Hf2W3N5 (R-3m)

This crystal was derived from Hf2Nb3N5 (R-3m; itself made from NbN by substitution) by replacing Nb by W.

Structure relaxed by PBEsol in the program VASP. Relaxed separately: the machine-learned potential PET-OMAD-S.

Computing times, on virtual CPUs of a shared server
Method | k-points | One run
PBEsol (VASP) | 11×11×11 | 3.4 min on 4 CPUs
r2SCAN (VASP) | 11×11×11 | 6.4 min on 4 CPUs
PET-OMAD-S | n/a | under 1 s on 1 CPU
One run is the wall time to compute the 10-atom cell from scratch, at fixed geometry with those k-points, plus any analysis of its bands, orbitals and charges, which differs between methods.

A machine-learned potential finds that this structure, once disturbed, distorts and gains at least 188 meV per atom. The density of states is a broadened average over interpolated bands, and can be 20% or more from the value at the Fermi level itself.

The crystal is trigonal (R-3m). Its primitive cell in POSCAR format:
Hf2W3N5
1.0
-1.603 2.7764 0
1.603 2.7764 0
-1.603 -0.9255 -11.8453
N W Hf
5 3 2
Direct
0.8037 0.3926 0.589
0.4054 0.1891 0.7837
0 0 0
0.5946 0.8109 0.2163
0.1963 0.6074 0.411
0.1042 0.7916 0.6874
0.8958 0.2084 0.3126
0.5 0 0.5
0.7026 0.5947 0.8921
0.2974 0.4053 0.1079

At 0 K, PET-OMAD-S finds it unstable against strain.

Formation energy (eV/atom): PBEsol gives −0.758, PET-OMAD-S gives −0.733
Volume per atom (Å³): PBEsol gives 10.54, PET-OMAD-S gives 10.53
Density of states at E_F (states/eV per atom): PBEsol gives 0.50

It has no band gap in PBEsol, and the states at the Fermi level are mainly W d.